PdNi (Pmmn)

The starting structure is that of Ni (Fm-3m), with 1/2 of the Ni replaced by Pd in one ordered arrangement.

Structure relaxed by PBE in the program VASP. Relaxed separately: the machine-learned potential SevenNet-0.

Computing times, on virtual CPUs of a shared server
Method | k-points | One run
PBE (VASP) | 13×10×7 | 1.9 min on 2 CPUs
SevenNet-0 | n/a | under 1 s on 1 CPU
One run is the wall time to compute the 4-atom cell from scratch, at fixed geometry with those k-points, plus any analysis of its bands, orbitals and charges, which differs between methods.

The density of states is a broadened average over interpolated bands, and can be 20% or more from the value at the Fermi level itself. Bulk PdNi was computed with parallel spins. At its relaxed geometry under PBE, the lower of two antiparallel starts ends about 40 meV per magnetic atom higher, and no other order was tried.

The crystal is orthorhombic (Pmmn). Its primitive cell in JSON:
{"lattice_angstrom": [[2.6998, 0.0, 0.0], [0.0, 3.6413, 0.0], [0.0, 0.0, 5.4055]], "species": ["Ni", "Ni", "Pd", "Pd"], "fractional": [[0.5, 0.5, 0.8863], [0.0, 0.0, 0.1137], [0.5, 0.5, 0.3578], [0.0, 0.0, 0.6422]]}

At 0 K, PBE finds no imaginary vibration at the zone centre. In PBE it is unstable against its elements.

Property | Method and value
Formation energy (eV/atom) | PBE gives 0.038, SevenNet-0 gives 0.063
Spin moment per atom (μB) | PBE gives 0.53
Volume per atom (Å³) | PBE gives 13.28, SevenNet-0 gives 13.28
Bulk modulus (GPa) | PBE gives 175, SevenNet-0 gives 188
Density of states at E_F (states/eV per atom) | PBE gives 1.61
Shear modulus (GPa) | PBE gives 59, SevenNet-0 gives 47
Debye temperature from elasticity (K) | PBE gives 338, SevenNet-0 gives 302

It has no band gap in PBE, and the states at the Fermi level are mainly Ni d and Pd d.

A sample of this composition has been made, with a cell that fits Fm-3m (quoted by Loria et al., 2018).